Relaxed structures from a DFT study of interstitial Si in MoS2 (P63/mmc)

They can include metastable forms and reference structures, such as a clean host or a free molecule. Learned potentials proposed many of the starting structures, and made any amorphous part.

A periodic cell (Mo18S36Si, charge +2), relaxed in r2SCAN+rVV10:
55
Lattice="9.5196 0 0 4.7598 8.2442 0 0 0 12.4361" pbc="T T T"
Si 14.266 8.234 0.012
S 1.59 0.923 1.566
S 4.762 0.92 1.57
S 7.934 0.922 1.558
S 3.177 3.672 1.57
S 6.345 3.67 1.565
S 9.521 3.684 1.573
S 4.761 6.415 1.555
S 7.944 6.411 1.573
S 11.098 6.411 1.576
Mo 3.186 1.843 3.122
Mo 6.332 1.843 3.122
Mo 9.518 1.845 3.121
Mo 4.76 4.567 3.127
Mo 7.924 4.579 3.126
Mo 11.107 4.578 3.128
Mo 6.352 7.326 3.121
Mo 9.515 7.331 3.129
Mo 12.683 7.326 3.122
S 1.594 0.926 4.668
S 4.764 0.925 4.684
S 7.932 0.925 4.669
S 3.183 3.668 4.687
S 6.338 3.663 4.684
S 9.52 3.67 4.68
S 4.763 6.413 4.671
S 7.933 6.415 4.681
S 11.11 6.417 4.683
S 3.172 1.829 7.747
S 6.346 1.829 7.748
S 4.759 4.574 7.749
S 7.941 4.581 7.746
S 11.096 4.577 7.744
S 9.516 7.319 7.747
S 9.516 1.832 7.757
S 6.348 7.319 7.758
S 12.683 7.318 7.762
Mo 1.596 0.919 9.306
Mo 4.765 0.913 9.302
Mo 7.928 0.92 9.307
Mo 3.173 3.667 9.302
Mo 6.355 3.665 9.303
Mo 9.519 3.676 9.303
Mo 4.763 6.4 9.307
Mo 7.946 6.402 9.308
Mo 11.092 6.402 9.309
S 3.18 1.834 10.853
S 6.337 1.834 10.856
S 9.52 1.827 10.868
S 4.76 4.561 10.856
S 7.933 4.574 10.864
S 11.102 4.571 10.86
S 6.344 7.325 10.865
S 9.515 7.324 10.86
S 12.691 7.323 10.86

A periodic cell (Mo18S36Si, charge +4), relaxed in r2SCAN+rVV10:
55
Lattice="9.5196 0 0 4.7598 8.2442 0 0 0 12.4361" pbc="T T T"
Si 3.177 1.841 0.494
S 1.533 0.885 1.53
S 4.824 0.873 1.512
S 3.168 3.754 1.514
S 7.934 0.925 1.58
S 6.37 3.679 1.562
S 9.498 3.681 1.559
S 4.767 6.413 1.577
S 7.936 6.386 1.558
S 11.099 6.411 1.566
Mo 6.351 1.858 3.115
Mo 9.51 1.859 3.119
Mo 4.785 4.571 3.116
Mo 7.93 4.575 3.122
Mo 11.072 4.571 3.121
Mo 6.366 7.304 3.119
Mo 9.494 7.301 3.12
Mo 12.686 7.324 3.127
Mo 3.173 1.833 3.162
S 1.586 0.914 4.676
S 4.765 0.913 4.671
S 7.932 0.928 4.677
S 3.174 3.672 4.674
S 6.347 3.663 4.695
S 9.518 3.664 4.7
S 4.771 6.406 4.677
S 7.934 6.406 4.701
S 11.093 6.404 4.681
S 3.173 1.831 7.795
S 6.35 1.827 7.76
S 9.514 1.827 7.762
S 4.76 4.585 7.759
S 7.934 4.58 7.769
S 11.104 4.589 7.758
S 6.341 7.323 7.763
S 9.525 7.322 7.759
S 12.689 7.324 7.767
Mo 1.551 0.896 9.322
Mo 4.803 0.892 9.321
Mo 7.936 0.92 9.325
Mo 3.174 3.715 9.32
Mo 6.345 3.664 9.316
Mo 9.529 3.664 9.318
Mo 4.765 6.413 9.324
Mo 7.937 6.42 9.318
Mo 11.108 6.414 9.324
S 3.174 1.834 10.778
S 6.361 1.834 10.875
S 9.502 1.834 10.874
S 4.77 4.589 10.875
S 7.932 4.578 10.869
S 11.091 4.592 10.882
S 6.341 7.309 10.876
S 9.524 7.306 10.883
S 12.691 7.324 10.881

A periodic cell (Mo18S36Si), relaxed in r2SCAN+rVV10:
55
Lattice="9.5196 0 0 4.7598 8.2442 0 0 0 12.4361" pbc="T T T"
Si 14.273 8.237 0
S 1.572 0.915 1.597
S 4.779 0.938 1.606
S 7.969 0.892 1.567
S 3.197 3.675 1.606
S 6.335 3.663 1.606
S 9.516 3.676 1.607
S 7.941 6.411 1.605
S 11.094 6.408 1.613
S 4.752 6.464 1.565
Mo 3.188 1.846 3.164
Mo 9.516 1.836 3.156
Mo 6.343 1.851 3.189
Mo 4.769 4.57 3.191
Mo 7.916 4.574 3.156
Mo 11.105 4.565 3.156
Mo 6.346 7.329 3.152
Mo 9.507 7.338 3.156
Mo 12.684 7.326 3.157
S 1.596 0.924 4.706
S 4.763 0.918 4.726
S 7.938 0.919 4.714
S 3.176 3.669 4.724
S 6.34 3.664 4.729
S 9.516 3.675 4.713
S 4.763 6.421 4.712
S 7.935 6.413 4.708
S 11.089 6.405 4.71
S 3.19 1.84 7.719
S 6.343 1.832 7.72
S 9.515 1.823 7.716
S 4.762 4.57 7.717
S 7.938 4.58 7.7
S 11.102 4.575 7.705
S 6.34 7.325 7.715
S 9.516 7.326 7.703
S 12.684 7.32 7.726
Mo 9.511 3.673 9.24
Mo 7.937 6.394 9.241
Mo 1.595 0.918 9.271
Mo 4.772 0.905 9.273
Mo 7.933 0.917 9.278
Mo 3.173 3.68 9.274
Mo 6.362 3.67 9.273
Mo 4.765 6.408 9.274
Mo 11.089 6.398 9.265
S 3.184 1.836 10.816
S 6.338 1.835 10.824
S 4.763 4.566 10.822
S 7.943 4.58 10.823
S 11.082 4.569 10.824
S 9.502 7.306 10.824
S 12.71 7.333 10.835
S 9.527 1.785 10.859
S 6.316 7.351 10.858

A periodic cell (Mo18S36Si, atomic moments summing to 1.6 μB), relaxed in r2SCAN+rVV10:
55
Lattice="9.5196 0 0 4.7598 8.2442 0 0 0 12.4361" pbc="T T T"
Si 14.274 8.24 -0.001
S 1.584 0.92 1.593
S 4.761 0.93 1.602
S 7.961 0.902 1.573
S 3.182 3.666 1.604
S 6.337 3.663 1.601
S 9.519 3.675 1.607
S 7.938 6.412 1.604
S 11.098 6.412 1.609
S 4.756 6.452 1.57
Mo 3.181 1.841 3.178
Mo 6.339 1.839 3.17
Mo 9.529 1.836 3.163
Mo 4.76 4.571 3.172
Mo 7.918 4.574 3.152
Mo 11.106 4.57 3.156
Mo 6.354 7.338 3.159
Mo 9.509 7.336 3.155
Mo 12.684 7.329 3.157
S 1.594 0.923 4.722
S 4.766 0.919 4.721
S 7.938 0.923 4.708
S 3.177 3.674 4.723
S 6.336 3.661 4.715
S 9.518 3.674 4.711
S 4.765 6.419 4.705
S 7.937 6.412 4.709
S 11.097 6.41 4.708
S 3.182 1.834 7.721
S 6.342 1.832 7.72
S 9.514 1.825 7.724
S 4.761 4.57 7.719
S 7.942 4.583 7.714
S 11.102 4.57 7.706
S 6.34 7.321 7.721
S 9.513 7.325 7.708
S 12.685 7.322 7.709
Mo 1.594 0.915 9.272
Mo 4.77 0.907 9.274
Mo 7.925 0.906 9.271
Mo 3.172 3.674 9.273
Mo 6.361 3.67 9.277
Mo 9.519 3.673 9.258
Mo 4.751 6.408 9.267
Mo 7.94 6.405 9.26
Mo 11.098 6.403 9.251
S 3.181 1.832 10.821
S 6.341 1.832 10.826
S 4.76 4.569 10.822
S 7.941 4.581 10.828
S 11.096 4.578 10.825
S 9.518 7.314 10.828
S 12.697 7.325 10.839
S 9.523 1.794 10.857
S 6.319 7.342 10.855

A periodic cell (Mo18S36Si, charge -2), relaxed in r2SCAN+rVV10:
55
Lattice="9.5196 0 0 4.7598 8.2442 0 0 0 12.4361" pbc="T T T"
S 1.603 0.901 1.386
S 4.757 0.893 1.401
S 7.917 0.898 1.386
S 3.183 3.665 1.413
S 6.336 3.662 1.412
S 9.521 3.673 1.387
S 4.759 6.394 1.413
S 7.943 6.408 1.403
S 11.091 6.407 1.404
Mo 3.185 1.821 2.943
Mo 6.329 1.817 2.943
Mo 9.517 1.819 2.916
Mo 7.929 4.584 2.942
Mo 11.106 4.582 2.945
Mo 6.356 7.305 2.941
Mo 12.678 7.304 2.943
Mo 4.759 4.569 2.971
Mo 9.514 7.316 2.976
S 1.625 0.883 4.438
S 7.898 0.886 4.44
S 9.519 3.698 4.443
S 4.759 0.909 4.529
S 6.354 3.648 4.522
S 3.169 3.653 4.525
S 4.758 6.412 4.521
S 7.927 6.399 4.526
S 11.106 6.402 4.529
S 9.533 1.838 6.295
S 4.76 4.584 7.934
S 3.13 1.809 7.977
S 6.384 1.808 7.974
S 7.966 4.563 7.98
S 11.065 4.559 7.977
S 9.509 7.323 7.962
S 6.344 7.372 7.98
S 12.692 7.376 7.974
Si 9.524 1.838 8.234
Mo 4.761 0.933 9.513
Mo 3.181 3.67 9.496
Mo 6.344 3.665 9.499
Mo 4.758 6.417 9.501
Mo 7.913 6.404 9.523
Mo 11.123 6.41 9.514
Mo 1.667 0.873 9.644
Mo 7.864 0.879 9.639
Mo 9.519 3.764 9.642
S 4.759 4.582 11.035
S 9.518 7.326 11.044
S 9.52 1.837 11.116
S 3.236 1.877 11.1
S 6.287 1.87 11.101
S 7.859 4.605 11.1
S 11.177 4.611 11.098
S 6.333 7.258 11.102
S 12.696 7.263 11.101

A periodic cell (Mo18S36Si, charge -1, atomic moments summing to 0.8 μB), relaxed in r2SCAN+rVV10:
55
Lattice="9.5196 0 0 4.7598 8.2442 0 0 0 12.4361" pbc="T T T"
S 1.575 0.917 1.599
S 4.768 0.939 1.609
S 7.977 0.89 1.568
S 3.191 3.668 1.613
S 6.331 3.659 1.613
S 9.516 3.671 1.617
S 7.937 6.412 1.613
S 11.094 6.41 1.62
S 4.755 6.474 1.566
Mo 3.183 1.844 3.19
Mo 6.343 1.842 3.193
Mo 9.531 1.832 3.174
Mo 4.763 4.572 3.195
Mo 7.912 4.571 3.16
Mo 11.106 4.561 3.163
Mo 6.353 7.342 3.168
Mo 9.503 7.343 3.162
Mo 12.686 7.33 3.164
S 1.596 0.923 4.735
S 4.766 0.918 4.736
S 7.941 0.92 4.721
S 3.175 3.675 4.734
S 6.336 3.659 4.728
S 9.515 3.677 4.72
S 4.765 6.422 4.717
S 7.938 6.41 4.715
S 11.087 6.405 4.713
S 3.192 1.839 7.716
S 6.341 1.834 7.715
S 9.514 1.822 7.712
S 4.763 4.567 7.71
S 7.943 4.585 7.701
S 11.103 4.57 7.695
S 6.337 7.324 7.708
S 9.513 7.326 7.694
S 12.683 7.321 7.696
Mo 9.516 3.672 9.235
Mo 7.936 6.403 9.237
Mo 11.096 6.401 9.239
Mo 1.593 0.914 9.265
Mo 4.776 0.9 9.267
Mo 7.927 0.903 9.262
Mo 3.172 3.684 9.266
Mo 6.366 3.673 9.27
Mo 4.749 6.412 9.255
S 3.185 1.834 10.809
S 6.342 1.832 10.817
S 4.762 4.572 10.812
S 7.948 4.585 10.816
S 11.088 4.577 10.817
S 9.512 7.305 10.821
S 12.707 7.329 10.833
S 9.525 1.774 10.86
S 6.304 7.353 10.859
Si 14.275 8.241 12.435

A periodic cell (Mo18S36Si, charge -1, atomic moments summing to 2.5 μB), relaxed in r2SCAN+rVV10:
55
Lattice="9.5196 0 0 4.7598 8.2442 0 0 0 12.4361" pbc="T T T"
S 1.579 0.915 1.58
S 4.761 0.933 1.603
S 7.958 0.904 1.57
S 3.185 3.669 1.608
S 6.34 3.665 1.603
S 9.52 3.673 1.601
S 4.754 6.447 1.562
S 7.936 6.413 1.598
S 11.102 6.415 1.605
Mo 9.51 7.338 3.148
Mo 3.178 1.842 3.183
Mo 6.341 1.846 3.181
Mo 9.519 1.839 3.163
Mo 4.768 4.566 3.191
Mo 7.923 4.575 3.15
Mo 11.106 4.574 3.151
Mo 6.349 7.33 3.157
Mo 12.688 7.329 3.159
S 1.586 0.918 4.717
S 4.763 0.92 4.723
S 7.936 0.921 4.714
S 3.173 3.672 4.727
S 6.351 3.664 4.725
S 9.519 3.676 4.71
S 4.763 6.417 4.713
S 7.938 6.412 4.706
S 11.095 6.412 4.707
S 3.184 1.832 7.723
S 6.341 1.832 7.724
S 9.516 1.827 7.716
S 4.76 4.568 7.719
S 7.928 4.58 7.704
S 11.106 4.572 7.702
S 6.343 7.323 7.716
S 9.516 7.324 7.706
S 12.693 7.326 7.713
Mo 9.511 3.678 9.239
Mo 7.938 6.399 9.249
Mo 11.101 6.402 9.246
Mo 1.59 0.915 9.27
Mo 4.768 0.906 9.281
Mo 7.93 0.915 9.273
Mo 3.172 3.67 9.278
Mo 6.356 3.67 9.279
Mo 4.76 6.405 9.267
S 3.177 1.829 10.824
S 6.343 1.831 10.831
S 4.758 4.571 10.828
S 7.939 4.58 10.827
S 11.094 4.576 10.822
S 9.518 7.311 10.827
S 9.524 1.798 10.866
S 6.322 7.34 10.859
S 12.7 7.33 10.851
Si 14.277 8.242 12.433

A periodic cell (Mo18S36Si, charge +1, atomic moments summing to 0.8 μB), relaxed in r2SCAN+rVV10:
55
Lattice="9.5196 0 0 4.7598 8.2442 0 0 0 12.4361" pbc="T T T"
Si 14.275 8.241 -0.001
S 1.581 0.918 1.589
S 4.771 0.929 1.593
S 7.95 0.904 1.573
S 3.188 3.673 1.592
S 6.341 3.667 1.591
S 9.518 3.679 1.593
S 4.753 6.44 1.571
S 7.942 6.411 1.592
S 11.098 6.411 1.599
Mo 3.187 1.844 3.146
Mo 9.515 1.841 3.144
Mo 7.923 4.578 3.144
Mo 11.106 4.572 3.145
Mo 6.349 7.325 3.142
Mo 9.511 7.334 3.146
Mo 12.683 7.326 3.149
Mo 6.337 1.847 3.162
Mo 4.764 4.57 3.165
S 1.594 0.925 4.69
S 4.762 0.92 4.708
S 7.935 0.923 4.699
S 3.177 3.668 4.708
S 6.341 3.665 4.711
S 9.519 3.673 4.7
S 4.764 6.417 4.699
S 7.936 6.414 4.7
S 11.098 6.41 4.701
S 3.181 1.835 7.728
S 6.343 1.831 7.73
S 9.515 1.827 7.73
S 4.76 4.571 7.729
S 7.937 4.578 7.718
S 11.101 4.576 7.721
S 6.344 7.321 7.73
S 9.517 7.324 7.721
S 12.685 7.319 7.74
Mo 1.596 0.918 9.28
Mo 4.768 0.91 9.283
Mo 7.93 0.92 9.287
Mo 3.173 3.672 9.284
Mo 6.356 3.667 9.285
Mo 9.515 3.674 9.265
Mo 4.765 6.403 9.285
Mo 7.941 6.397 9.268
Mo 11.091 6.401 9.283
S 3.18 1.833 10.831
S 6.337 1.833 10.837
S 4.761 4.565 10.836
S 7.937 4.577 10.838
S 11.091 4.571 10.837
S 9.508 7.315 10.837
S 12.7 7.327 10.841
S 9.526 1.806 10.858
S 6.331 7.339 10.855

A periodic cell (Mo18S36Si, charge +3, atomic moments summing to 0.8 μB), relaxed in r2SCAN+rVV10:
55
Lattice="9.5196 0 0 4.7598 8.2442 0 0 0 12.4361" pbc="T T T"
Si 3.187 1.846 0.457
S 1.549 0.894 1.554
S 4.807 0.881 1.558
S 7.934 0.924 1.594
S 3.168 3.73 1.561
S 6.367 3.678 1.577
S 9.501 3.681 1.573
S 4.768 6.411 1.594
S 7.936 6.388 1.572
S 11.098 6.41 1.587
Mo 6.353 1.857 3.142
Mo 9.508 1.861 3.142
Mo 4.786 4.573 3.145
Mo 7.93 4.578 3.14
Mo 6.367 7.302 3.145
Mo 12.688 7.324 3.139
Mo 3.173 1.834 3.205
Mo 11.071 4.573 3.152
Mo 9.495 7.3 3.152
S 1.577 0.911 4.706
S 4.771 0.91 4.71
S 7.934 0.922 4.697
S 3.174 3.678 4.709
S 6.35 3.666 4.715
S 9.512 3.665 4.719
S 4.766 6.411 4.7
S 7.93 6.405 4.721
S 11.096 6.407 4.705
S 3.172 1.83 7.742
S 6.362 1.833 7.737
S 9.502 1.831 7.737
S 4.769 4.592 7.736
S 11.096 4.594 7.735
S 6.337 7.312 7.737
S 9.527 7.312 7.735
S 7.934 4.581 7.755
S 12.691 7.325 7.755
Mo 1.547 0.893 9.276
Mo 4.805 0.892 9.277
Mo 7.935 0.918 9.311
Mo 3.174 3.715 9.276
Mo 6.345 3.664 9.302
Mo 9.529 3.664 9.302
Mo 4.763 6.412 9.311
Mo 7.936 6.422 9.303
Mo 11.107 6.413 9.31
S 3.17 1.828 10.695
S 6.351 1.83 10.86
S 9.513 1.83 10.859
S 4.761 4.582 10.861
S 7.933 4.579 10.854
S 11.102 4.584 10.864
S 6.341 7.32 10.86
S 9.522 7.319 10.864
S 12.691 7.324 10.871

A periodic cell (Mo18S36Si, charge -1, atomic moments summing to 0.8 μB), relaxed in r2SCAN+rVV10:
55
Lattice="9.5196 0 0 4.7598 8.2442 0 0 0 12.4361" pbc="T T T"
S 1.607 0.902 1.394
S 4.765 0.898 1.425
S 7.917 0.898 1.404
S 3.182 3.66 1.425
S 6.327 3.653 1.419
S 9.524 3.677 1.393
S 4.746 6.389 1.421
S 7.949 6.415 1.4
S 11.101 6.413 1.424
Mo 9.515 1.819 2.92
Mo 7.914 4.592 2.936
Mo 6.353 7.292 2.938
Mo 3.185 1.824 2.963
Mo 6.339 1.819 2.97
Mo 4.754 4.566 2.987
Mo 11.114 4.582 2.96
Mo 9.518 7.318 2.99
Mo 12.686 7.312 2.97
S 1.614 0.858 4.432
S 9.493 3.712 4.43
S 4.764 0.911 4.543
S 7.933 0.905 4.482
S 3.168 3.654 4.542
S 6.355 3.659 4.533
S 4.767 6.406 4.533
S 7.924 6.398 4.526
S 11.112 6.404 4.543
S 9.863 2.039 6.298
S 4.744 4.575 7.933
S 3.138 1.806 7.976
S 6.355 1.806 7.954
S 7.948 4.564 7.968
S 11.067 4.569 7.974
S 9.498 7.317 7.957
S 6.338 7.358 7.97
S 12.674 7.351 7.955
Si 9.466 1.792 8.193
Mo 4.75 0.924 9.511
Mo 3.163 3.66 9.497
Mo 6.336 3.654 9.491
Mo 4.745 6.415 9.492
Mo 7.905 6.4 9.515
Mo 11.108 6.404 9.511
Mo 1.655 0.88 9.618
Mo 7.838 0.864 9.608
Mo 9.519 3.746 9.611
S 4.752 4.578 11.027
S 9.505 7.32 11.044
S 9.501 1.826 11.089
S 3.215 1.861 11.1
S 6.282 1.862 11.092
S 7.865 4.593 11.087
S 11.149 4.6 11.097
S 6.325 7.264 11.091
S 12.685 7.261 11.093

A periodic cell (Mo38S76Si, charge -1, atomic moments summing to 0.8 μB), relaxed in r2SCAN+rVV10:
115
Lattice="-11.1062 -8.2442 0 1.5866 -13.7404 0 -3.1732 -5.4962 12.4361" pbc="T T T"
Si -0.002 -0.003 0.002
S -7.961 -21.08 1.567
S -9.512 -18.31 1.59
S -6.334 -18.322 1.581
S -7.923 -15.568 1.572
S -4.746 -15.558 1.576
S -1.58 -15.563 1.59
S -9.517 -12.819 1.571
S -6.342 -12.815 1.572
S -3.162 -12.81 1.577
S 0.037 -12.833 1.568
S -7.92 -10.068 1.586
S -4.754 -10.067 1.581
S -1.582 -10.078 1.584
S -11.101 -10.026 1.564
S -6.339 -7.313 1.576
S -3.167 -7.325 1.572
S 0.007 -7.326 1.577
S -4.746 -4.569 1.578
S -1.573 -4.574 1.575
Mo -7.917 -17.396 3.135
Mo -4.753 -17.394 3.13
Mo -9.507 -14.648 3.129
Mo -6.34 -14.646 3.128
Mo -3.164 -14.638 3.137
Mo -7.931 -11.903 3.132
Mo -4.754 -11.905 3.134
Mo -3.165 -9.151 3.135
Mo 0.005 -9.154 3.137
Mo -6.336 -9.144 3.135
Mo -4.749 -6.402 3.132
Mo -1.583 -6.407 3.13
Mo -3.157 -3.659 3.135
Mo -9.526 -20.138 3.157
Mo -6.321 -20.137 3.163
Mo -0.001 -14.636 3.159
Mo -11.097 -11.925 3.161
Mo -1.597 -11.894 3.177
Mo -9.506 -9.16 3.151
S -7.923 -21.06 4.702
S -9.512 -18.295 4.702
S -6.332 -18.306 4.697
S -3.164 -18.31 4.684
S -11.099 -15.562 4.685
S -7.923 -15.563 4.686
S -4.753 -15.563 4.685
S -1.593 -15.572 4.702
S -9.506 -12.827 4.697
S -6.342 -12.819 4.687
S -3.182 -12.814 4.707
S -0.002 -12.812 4.721
S -11.103 -10.078 4.703
S -7.911 -10.078 4.698
S -4.754 -10.071 4.686
S -1.585 -10.057 4.705
S -6.326 -7.32 4.699
S -3.165 -7.321 4.689
S -1.581 -4.585 4.697
S -11.111 -22.896 7.742
S -9.527 -20.16 7.749
S -6.366 -20.161 7.739
S -11.107 -17.424 7.733
S -4.781 -17.403 7.74
S -1.589 -17.403 7.735
S -12.69 -14.669 7.718
S -9.51 -14.667 7.731
S -3.186 -14.654 7.742
S -11.099 -11.909 7.736
S -6.36 -9.175 7.741
S -3.18 -9.186 7.737
S -4.769 -6.421 7.737
S -7.938 -17.41 7.753
S -6.35 -14.662 7.751
S -7.939 -11.918 7.754
S -4.769 -11.918 7.753
S -1.593 -11.919 7.753
S -9.528 -9.171 7.754
Mo -9.535 -23.822 9.303
Mo -11.109 -21.074 9.308
Mo -7.943 -21.079 9.307
Mo -12.697 -18.327 9.301
Mo -9.527 -18.33 9.303
Mo -6.356 -18.337 9.303
Mo -3.185 -18.321 9.287
Mo -11.096 -15.587 9.262
Mo -7.938 -15.576 9.305
Mo -4.761 -15.577 9.306
Mo -1.594 -15.556 9.278
Mo -12.691 -12.844 9.28
Mo -9.528 -12.843 9.301
Mo -6.352 -12.835 9.31
Mo -3.185 -12.833 9.309
Mo -7.939 -10.087 9.309
Mo -4.775 -10.085 9.304
Mo -6.371 -7.344 9.275
Mo -3.166 -7.343 9.281
S -11.112 -11.918 10.849
S -3.18 -9.171 10.848
S -11.119 -22.907 10.863
S -7.946 -22.912 10.861
S -12.699 -20.155 10.861
S -9.525 -20.156 10.866
S -6.353 -20.168 10.863
S -1.591 -17.454 10.873
S -11.11 -17.403 10.854
S -7.938 -17.414 10.857
S -4.771 -17.412 10.853
S -9.53 -14.671 10.862
S -6.35 -14.666 10.866
S -3.175 -14.662 10.867
S -12.728 -14.649 10.869
S -7.946 -11.923 10.863
S -4.769 -11.913 10.867
S -6.358 -9.159 10.858
S -4.729 -6.4 10.873

A periodic cell (Mo38S76Si, charge +2), relaxed in r2SCAN+rVV10:
115
Lattice="-11.1062 -8.2442 0 1.5866 -13.7404 0 -3.1732 -5.4962 12.4361" pbc="T T T"
Si 1.578 -13.747 0.012
S -7.927 -21.065 1.556
S -9.517 -18.306 1.568
S -6.333 -18.309 1.568
S -7.928 -15.574 1.567
S -4.757 -15.563 1.568
S -1.598 -15.576 1.569
S -9.517 -12.838 1.567
S -6.353 -12.824 1.568
S -3.188 -12.817 1.567
S -0.003 -12.819 1.554
S -11.104 -10.079 1.556
S -7.922 -10.082 1.569
S -4.766 -10.07 1.567
S -1.598 -10.065 1.566
S -6.334 -7.321 1.568
S -3.174 -7.326 1.565
S -0.001 -7.332 1.567
S -4.753 -4.575 1.567
S -1.589 -4.591 1.568
Mo -9.518 -20.139 3.122
Mo -6.324 -20.136 3.128
Mo -7.926 -17.404 3.124
Mo -4.753 -17.395 3.123
Mo -9.517 -14.663 3.123
Mo -6.346 -14.654 3.124
Mo -0.009 -14.658 3.122
Mo -3.173 -14.647 3.125
Mo -11.106 -11.932 3.128
Mo -7.938 -11.91 3.125
Mo -4.768 -11.903 3.123
Mo -1.608 -11.893 3.126
Mo -9.509 -9.163 3.123
Mo -6.348 -9.152 3.125
Mo -3.177 -9.153 3.122
Mo -0.003 -9.161 3.123
Mo -4.754 -6.407 3.123
Mo -1.588 -6.415 3.122
Mo -3.168 -3.662 3.125
S -7.926 -21.062 4.67
S -9.518 -18.318 4.681
S -6.335 -18.314 4.684
S -3.168 -18.315 4.68
S -11.107 -15.576 4.679
S -7.93 -15.575 4.68
S -4.757 -15.566 4.681
S -1.587 -15.569 4.682
S -9.522 -12.834 4.683
S -6.351 -12.823 4.68
S -3.181 -12.814 4.683
S -0.007 -12.818 4.668
S -11.107 -10.083 4.669
S -7.933 -10.076 4.682
S -4.764 -10.072 4.68
S -1.595 -10.072 4.682
S -6.34 -7.32 4.684
S -3.173 -7.326 4.681
S -1.584 -4.588 4.684
S -11.11 -22.894 7.759
S -9.52 -20.156 7.762
S -6.354 -20.162 7.759
S -11.099 -17.41 7.761
S -7.93 -17.41 7.763
S -4.762 -17.405 7.76
S -1.587 -17.399 7.771
S -12.687 -14.665 7.772
S -9.513 -14.668 7.76
S -6.344 -14.659 7.763
S -3.172 -14.648 7.759
S -11.106 -11.912 7.761
S -7.937 -11.916 7.763
S -4.764 -11.907 7.763
S -1.587 -11.906 7.764
S -9.526 -9.166 7.764
S -6.359 -9.168 7.76
S -3.176 -9.165 7.762
S -4.769 -6.42 7.772
Mo -9.526 -23.82 9.318
Mo -11.106 -21.067 9.321
Mo -7.94 -21.075 9.32
Mo -12.691 -18.321 9.319
Mo -9.517 -18.329 9.321
Mo -6.346 -18.33 9.318
Mo -3.184 -18.318 9.318
Mo -11.086 -15.589 9.317
Mo -7.927 -15.579 9.32
Mo -4.756 -15.572 9.318
Mo -1.589 -15.551 9.314
Mo -12.685 -12.824 9.319
Mo -9.521 -12.835 9.318
Mo -6.348 -12.828 9.319
Mo -3.177 -12.819 9.32
Mo -7.941 -10.087 9.321
Mo -4.768 -10.078 9.319
Mo -6.37 -7.346 9.316
Mo -3.175 -7.343 9.319
S -11.106 -22.892 10.875
S -7.941 -22.907 10.876
S -12.693 -20.15 10.876
S -9.52 -20.156 10.878
S -6.36 -20.16 10.876
S -11.097 -17.416 10.877
S -7.928 -17.412 10.875
S -4.771 -17.4 10.873
S -1.588 -17.402 10.883
S -12.691 -14.662 10.885
S -9.506 -14.665 10.876
S -6.342 -14.658 10.875
S -3.177 -14.644 10.875
S -11.097 -11.907 10.874
S -7.937 -11.919 10.876
S -4.766 -11.908 10.876
S -6.361 -9.173 10.875
S -3.177 -9.176 10.874
S -4.765 -6.415 10.885

A periodic cell (Mo38S76Si), relaxed in r2SCAN+rVV10:
115
Lattice="-11.1062 -8.2442 0 1.5866 -13.7404 0 -3.1732 -5.4962 12.4361" pbc="T T T"
Si -0.003 -0.003 0.003
S -7.96 -21.08 1.561
S -9.518 -18.308 1.583
S -6.337 -18.319 1.574
S -7.929 -15.573 1.573
S -4.755 -15.562 1.573
S -1.591 -15.57 1.584
S -9.525 -12.825 1.575
S -6.351 -12.818 1.573
S -3.172 -12.81 1.576
S 0.033 -12.837 1.56
S -7.926 -10.075 1.583
S -4.763 -10.066 1.576
S -1.592 -10.076 1.576
S -11.105 -10.035 1.561
S -6.345 -7.314 1.577
S -3.172 -7.323 1.571
S 0 -7.33 1.576
S -4.751 -4.574 1.575
S -1.578 -4.579 1.576
Mo -9.518 -20.141 3.142
Mo -7.925 -17.404 3.132
Mo -4.754 -17.396 3.128
Mo -9.516 -14.656 3.129
Mo -6.345 -14.651 3.127
Mo -0.004 -14.654 3.143
Mo -3.172 -14.644 3.133
Mo -7.938 -11.907 3.132
Mo -4.763 -11.902 3.129
Mo -9.513 -9.158 3.143
Mo -3.174 -9.151 3.13
Mo -0.004 -9.161 3.134
Mo -6.348 -9.148 3.134
Mo -4.754 -6.407 3.131
Mo -1.587 -6.41 3.131
Mo -3.165 -3.661 3.133
Mo -6.326 -20.136 3.159
Mo -11.104 -11.926 3.158
Mo -1.604 -11.892 3.159
S -7.926 -21.06 4.697
S -9.517 -18.302 4.694
S -6.335 -18.304 4.696
S -3.169 -18.313 4.684
S -11.105 -15.57 4.685
S -7.929 -15.569 4.683
S -4.759 -15.565 4.683
S -1.597 -15.573 4.696
S -9.515 -12.833 4.696
S -6.348 -12.821 4.683
S -3.185 -12.815 4.696
S -0.005 -12.815 4.697
S -11.105 -10.079 4.697
S -7.921 -10.079 4.695
S -4.76 -10.07 4.684
S -1.594 -10.062 4.697
S -6.333 -7.32 4.698
S -3.171 -7.323 4.687
S -1.588 -4.587 4.697
S -11.104 -22.893 7.743
S -6.36 -20.16 7.742
S -11.099 -17.417 7.743
S -4.771 -17.401 7.745
S -1.587 -17.401 7.742
S -12.688 -14.665 7.743
S -9.507 -14.665 7.744
S -3.178 -14.647 7.744
S -11.095 -11.907 7.744
S -6.357 -9.175 7.744
S -3.176 -9.178 7.746
S -4.766 -6.42 7.743
S -9.521 -20.156 7.753
S -7.932 -17.41 7.756
S -6.345 -14.659 7.757
S -7.934 -11.915 7.757
S -4.764 -11.91 7.757
S -1.588 -11.91 7.755
S -9.523 -9.166 7.756
Mo -9.527 -23.818 9.306
Mo -11.106 -21.069 9.309
Mo -7.938 -21.073 9.309
Mo -12.688 -18.319 9.306
Mo -9.519 -18.328 9.31
Mo -6.344 -18.332 9.306
Mo -3.179 -18.321 9.297
Mo -11.089 -15.587 9.281
Mo -7.929 -15.578 9.311
Mo -4.754 -15.573 9.307
Mo -1.588 -15.555 9.282
Mo -12.689 -12.825 9.296
Mo -9.52 -12.836 9.307
Mo -6.347 -12.829 9.313
Mo -3.176 -12.824 9.311
Mo -7.938 -10.083 9.312
Mo -4.768 -10.075 9.308
Mo -6.367 -7.344 9.281
Mo -3.174 -7.338 9.298
S -11.114 -22.901 10.864
S -7.941 -22.906 10.865
S -12.692 -20.15 10.864
S -9.52 -20.157 10.869
S -6.347 -20.166 10.863
S -11.1 -17.404 10.864
S -7.929 -17.414 10.864
S -4.766 -17.404 10.857
S -1.587 -17.442 10.877
S -9.52 -14.669 10.864
S -6.341 -14.661 10.867
S -3.167 -14.655 10.865
S -12.724 -14.643 10.879
S -11.102 -11.91 10.856
S -7.938 -11.917 10.867
S -4.763 -11.907 10.867
S -6.356 -9.16 10.866
S -3.174 -9.171 10.857
S -4.73 -6.398 10.881
